PtAg5 (P-62m)

The starting structure is a calculated one, made by putting other elements into a structure from the Materials Project or the Crystallography Open Database and relaxing it with the learned potential PET-OMat.

We optimised the atoms and lattice with plane-wave r2SCAN in our DFT code, keeping the symmetry. For comparison we relaxed it with PBEsol (our DFT code).

Computing times, on virtual CPUs of a shared AMD EPYC server
Method | k-points | One run
r2SCAN (our DFT code) | 8×8×8 | 73 s on 1 CPU
PBEsol (our DFT code) | 8×8×8 | 43 s on 1 CPU
v2-sregTM (VASP) | 8×8×8 | not given
MS2 (GPAW) | 8×8×8 | not given
HSE06 (our DFT code) | 7×7×7 | 2 min on 6 CPUs
One run is the wall time to compute the 6-atom cell from scratch, at fixed geometry with those k-points, plus any analysis of its bands, orbitals and charges, which differs between methods.

The plasma energy is the unscreened one, from the bands' slopes on the Fermi surface, which was sampled on a fine grid of its own, and not on the k-mesh. It is not the plasmon's energy, which is shifted by transitions between bands. Among metals that have been measured, Drude fits to optical data mostly come within 10% of such values for simple and noble metals. They are up to about 40% lower for transition metals and their compounds, and lower still for strongly correlated ones. The mean over directions is a root mean square. Spin-orbit coupling can matter with Pt: in tests on metals with 5d elements, it lowered the plasma energy by 5% typically and 17% at most. The resistivity is only the part that phonons cause in a perfect, ordered crystal, by the Boltzmann equation with harmonic phonons and no thermal expansion. In tests, half of 74 compounds measured 1.1 to 2 times r2SCAN's value, or 1.2 to 2.1 times PBEsol's, in part from their defects. A quarter measured more, carbides often several times as much, and a few about a third less than was computed. Spin-orbit coupling is left out, and can matter with Pt: in tests with Ta, W, Re, Ir and Pt, leaving it out put the resistivity 4 to 36% low. The mean over directions is the inverse of the mean conductivity, and is near a polycrystal's value.

The crystal is hexagonal (P-62m). Its primitive cell in fractional coordinates:
a, b, c = 4.974, 4.974, 4.726 Å; α, β, γ = 90°, 90°, 120°
Ag 0.6667 0.3333 0
Ag 0.3333 0.6667 0
Ag 0 0.6728 0.5
Ag 0.6728 0 0.5
Ag 0.3272 0.3272 0.5
Pt 0 0 0

At 0 K, r2SCAN finds no imaginary vibration in a supercell of 72 atoms.

Property | Method and value
Formation energy (eV/atom) | r2SCAN gives −0.014, PBEsol gives 0.010
Volume per atom (Å³) | r2SCAN gives 16.88, PBEsol gives 16.31
Resistivity from phonons at 300 K (mean over directions), in μΩ cm | r2SCAN gives 2.84, PBEsol gives 2.70
Drude plasma energy (mean over directions), in eV | r2SCAN gives 6.93, PBEsol gives 6.91

It has no band gap in r2SCAN. It has none in HSE06 either.